Relaxed structures: ZnSe

One point defect at a time was put into ZnSe: Zn vacancy; Se vacancy. The perfect cell has 36 atoms. Its lattice was held, and the atoms relaxed.

A neutral Zn vacancy in ZnSe (P63mc), 36-atom cell, spin-polarized, relaxed in PBEsol (Quantum ESPRESSO):
{"group": "R3m", "cell": {"a": 11.923, "c": 19.591}, "sites": [["Se", "3a", 0, 0, 0.0039], ["Se", "3a", 0, 0, 0.3475], ["Se", "3a", 0, 0, 0.6804], ["Se", "9b", 0.2101, 0.105, 0.8489], ["Se", "9b", 0.222, 0.4439, 0.1803], ["Se", "9b", 0.2221, 0.4442, 0.8472], ["Se", "18c", 0, 0.3348, 0.3471], ["Zn", "3a", 0, 0, 0.223], ["Zn", "3a", 0, 0, 0.5557], ["Zn", "9b", 0.2121, 0.1061, 0.0553], ["Zn", "9b", 0.2214, 0.4428, 0.0551], ["Zn", "9b", 0.2221, 0.4443, 0.3927], ["Zn", "18c", 0.0062, 0.3369, 0.5549]]}

A neutral Se vacancy in ZnSe (P63mc), 36-atom cell, relaxed in PBEsol (Quantum ESPRESSO):
35
Lattice="0 6.8836 6.5302 -5.9613 3.4418 -6.5302 -5.9613 -3.4418 6.5302" pbc="T T T"
Se -7.935 2.305 -4.071
Se -4.014 2.305 -4.071
Se -7.925 4.601 -0.997
Se -4.025 4.601 -0.997
Se -5.975 1.136 -0.822
Se -5.975 8.023 -0.81
Se -10.001 1.172 -0.697
Se -1.949 1.172 -0.697
Zn -7.944 2.335 -0.009
Zn -4.005 2.335 -0.009
Zn -5.975 5.664 -0.026
Se -5.975 5.688 2.415
Se -9.887 5.794 2.413
Se -2.062 5.794 2.413
Se -5.975 -1.133 2.467
Se -8.061 2.244 2.452
Se -3.888 2.244 2.452
Zn -10.394 1.265 2.986
Zn -1.555 1.265 2.986
Zn -7.957 4.531 3.258
Zn -3.992 4.531 3.258
Zn -5.975 7.979 3.257
Zn -5.975 1.138 3.378
Se -7.944 4.566 5.701
Se -4.005 4.566 5.701
Se -5.975 0.946 5.871
Zn -7.953 2.244 6.445
Zn -3.997 2.244 6.445
Zn -9.913 5.72 6.545
Zn -5.975 5.733 6.547
Zn -2.036 5.72 6.545
Zn -5.975 -1.395 7.242
Zn -5.975 1.611 9.911
Zn -7.962 4.663 9.895
Zn -3.987 4.663 9.895
